Relaxed structures: NaNbO3

In NaNbO3, every Na atom was replaced by Li or Rb. Each began in the structure of NaNbO3, and the atoms and the lattice relaxed within its symmetry.

NaNbO3 (P4mm), unstable to distortion according to a learned potential, relaxed in LDA (GPAW):
{"group": "P4mm", "cell": {"a": 3.863, "c": 3.999}, "sites": [["Na", "1a", 0, 0, 0.9412], ["Nb", "1b", 0.5, 0.5, 0.4874], ["O", "1b", 0.5, 0.5, 0.0357], ["O", "2c", 0, 0.5, 0.5503]]}

NaNbO3 (P4mm), unstable to distortion according to a learned potential, relaxed in MS0 (VASP):
{"group": "P4mm", "cell": {"a": 3.897, "c": 4.126}, "sites": [["Na", "1a", 0, 0, 0.9261], ["Nb", "1b", 0.5, 0.5, 0.4831], ["O", "1b", 0.5, 0.5, 0.0445], ["O", "2c", 0, 0.5, 0.5556]]}

NaNbO3 (P4mm), unstable to distortion according to a learned potential, relaxed in rSCAN (VASP):
{"group": "P4mm", "cell": {"a": 3.946, "c": 4.096}, "sites": [["Na", "1a", 0, 0, 0.9369], ["Nb", "1b", 0.5, 0.5, 0.4882], ["O", "1b", 0.5, 0.5, 0.0362], ["O", "2c", 0, 0.5, 0.5518]]}

LiNbO3 (P4mm), relaxed in HSE06 (VASP):
{"group": "P4mm", "cell": {"a": 3.885, "c": 4.123}, "sites": [["Li", "1a", 0, 0, 0.7728], ["Nb", "1b", 0.5, 0.5, 0.5101], ["O", "1b", 0.5, 0.5, 0.0825], ["O", "2c", 0, 0.5, 0.5998]]}

LiNbO3 (P4mm), relaxed in LDA (GPAW):
{"group": "P4mm", "cell": {"a": 3.849, "c": 4.035}, "sites": [["Li", "1a", 0, 0, 0.7862], ["Nb", "1b", 0.5, 0.5, 0.5093], ["O", "1b", 0.5, 0.5, 0.0739], ["O", "2c", 0, 0.5, 0.5978]]}

LiNbO3 (P4mm), relaxed in MS0 (VASP):
{"group": "P4mm", "cell": {"a": 3.886, "c": 4.174}, "sites": [["Li", "1a", 0, 0, 0.7633], ["Nb", "1b", 0.5, 0.5, 0.5084], ["O", "1b", 0.5, 0.5, 0.0858], ["O", "2c", 0, 0.5, 0.6037]]}

LiNbO3 (P4mm), relaxed in rSCAN (VASP):
{"group": "P4mm", "cell": {"a": 3.927, "c": 4.16}, "sites": [["Li", "1a", 0, 0, 0.7734], ["Nb", "1b", 0.5, 0.5, 0.5098], ["O", "1b", 0.5, 0.5, 0.0772], ["O", "2c", 0, 0.5, 0.6022]]}

RbNbO3 (P4mm), relaxed in HSE06 (VASP):
{"group": "P4mm", "cell": {"a": 3.802, "c": 5.717}, "sites": [["Nb", "1b", 0.5, 0.5, 0.442], ["O", "1b", 0.5, 0.5, 0.1327], ["O", "2c", 0, 0.5, 0.5315], ["Rb", "1a", 0, 0, 0.9272]]}

RbNbO3 (P4mm), relaxed in PBEsol (ABINIT):
{"group": "P4mm", "cell": {"a": 3.823, "c": 5.464}, "sites": [["Nb", "1b", 0.5, 0.5, 0.444], ["O", "1b", 0.5, 0.5, 0.1184], ["O", "2c", 0, 0.5, 0.534], ["Rb", "1a", 0, 0, 0.9346]]}

RbNbO3 (P4mm), relaxed in MS0 (VASP):
{"group": "P4mm", "cell": {"a": 3.816, "c": 5.684}, "sites": [["Nb", "1b", 0.5, 0.5, 0.4416], ["O", "1b", 0.5, 0.5, 0.1292], ["O", "2c", 0, 0.5, 0.5324], ["Rb", "1a", 0, 0, 0.9294]]}

RbNbO3 (P4mm), relaxed in rSCAN (VASP) (doubtful: it relaxed to a cell whose proportions differ from the given one's by over 8%):
{"group": "P4mm", "cell": {"a": 3.878, "c": 5.39}, "sites": [["Nb", "1b", 0.5, 0.5, 0.4453], ["O", "1b", 0.5, 0.5, 0.1113], ["O", "2c", 0, 0.5, 0.5345], ["Rb", "1a", 0, 0, 0.9393]]}
